Crystal record: Hg2SiTe4 (Aem2)

This crystal was modelled from Hg2SiTe4 (I-4; itself a constructed crystal) by rearranging the Si and Hg atoms into a pattern of space group C2.

How was it computed?
The geometry is from PBEsol (VASP, 450 eV cutoff) under symmetry constraints. Values from the machine-learned potential PET-MAD-S 1.6 follow a separate relaxation.

Computing times, on virtual CPUs of a shared Intel Xeon server
Method | k-points | One run
PBEsol (VASP) | 4×4×3 | not given
TM (VASP) | 4×4×3 | not given
r2SCAN (GPAW) | 4×4×3 | 4.3 min on 8 CPUs
M06-SX (VASP) | 2×2×2 | not given
PET-MAD-S 1.6 | n/a | under 1 s on 1 CPU
One run is the wall time to compute the 14-atom cell from scratch, at fixed geometry with those k-points, plus any analysis of its bands, orbitals and charges, which differs between methods.

Where are the atoms?
{"space_group": "Aem2 (No. 39)", "abc_angstrom": [8.536, 8.514, 12.111], "angles": [90, 90, 90], "sites": [["Si", "4a", 0, 0, 0.4906], ["Hg", "4b", 0.5, 0, 0.0079], ["Te", "8d", 0.233, 0.038, 0.8649], ["Te", "4c", 0.0353, 0.25, 0.6184], ["Te", "4c", 0.5405, 0.25, 0.1535], ["Hg", "4c", 0.2485, 0.25, 0.2499]]}

Si has 4 Te at 2.53 to 2.65 Å; Hg has 4 Te at 2.75 to 2.90 Å.

What does the calculation predict?
Property | Method and value
Formation energy (eV/atom) | PBEsol gives −0.052, PET-MAD-S 1.6 gives −0.115
Volume per atom (Å³) | PBEsol gives 31.43, PET-MAD-S 1.6 gives 33.08
Bulk modulus (GPa) | PET-MAD-S 1.6 gives 28

It has no band gap in PBEsol. The hybrid HSE06 in the program VASP has no result, as it failed a test of convergence.

What has been measured?
A sample of this composition has been made, with a cell that fits I-4 (Porter et al., 2026).

What is known of its stability?
At 0 K, PET-MAD-S 1.6 finds no imaginary vibration at the zone centre. In PBEsol another ordering, of space group C2, lies 53 meV/atom lower.